Monoclinic Mo3Nb2Cr3N8 from first principles

Mo3Nb2Cr3N8 was modelled from Ti3Nb2Cr3N8 (Pm; itself made from TiN by substitution) by replacing Ti by Mo.

Structure relaxed by PBEsol in a DFT program. Also run on that structure: r2SCAN. Relaxed separately: the machine-learned potential MACE-MPA-0.

Computing times, on virtual CPUs of a shared Intel Xeon (Granite Rapids) server
Method | k-points | One run
PBEsol | 6×11×3 | 2.4 min on 8 CPUs
r2SCAN | 6×11×3 | 3.2 min on 6 CPUs
MACE-MPA-0 | n/a | under 1 s on 1 CPU
One run is the wall time to compute the 16-atom cell from scratch, at fixed geometry with those k-points, plus any analysis of its bands, orbitals and charges, which differs between methods.

Bulk Mo3Nb2Cr3N8 was computed with parallel spins. At its relaxed geometry under PBEsol, the lower of two antiparallel starts ends about 30 meV per magnetic atom lower, so the moment, gap and stability given are not the ground state's.

The crystal is monoclinic (Pm). Its primitive cell in POSCAR format:
Mo3Nb2Cr3N8
1.0
-0.907 5.0269 0
0 0 2.964
10.206 0.1744 0
N Mo Cr Nb
8 3 3 2
Direct
0.6184 0 0.8695
0.3722 0.5 0.6259
0.119 0 0.3906
0.8615 0.5 0.1174
0.1137 0.5 0.8536
0.8736 0 0.644
0.6364 0.5 0.3591
0.4081 0 0.1391
0.5286 0 0.4985
0.4633 0.5 0.9994
0.9575 0.5 0.5094
0.7342 0.5 0.7556
0.2474 0 0.7495
0.8062 0 0.2384
0.0245 0 0.9934
0.2352 0.5 0.2567

Property | PBEsol | MACE-MPA-0 | r2SCAN
Formation energy (eV/atom) | −0.638 | −0.482 | n/a
Spin moment per atom (μB) | 0.40 | n/a | 0.44
Volume per atom (Å³) | 9.53 | 9.91 | n/a
Bulk modulus (GPa) | n/a | 246 | n/a

It has no band gap in PBEsol, and the states at the Fermi level are mainly Cr d and Mo d. The hybrid HSE06 in a DFT program has no result, as its electronic state failed the program's own checks.

At 0 K, MACE-MPA-0 finds no imaginary vibration in a supercell of 32 atoms.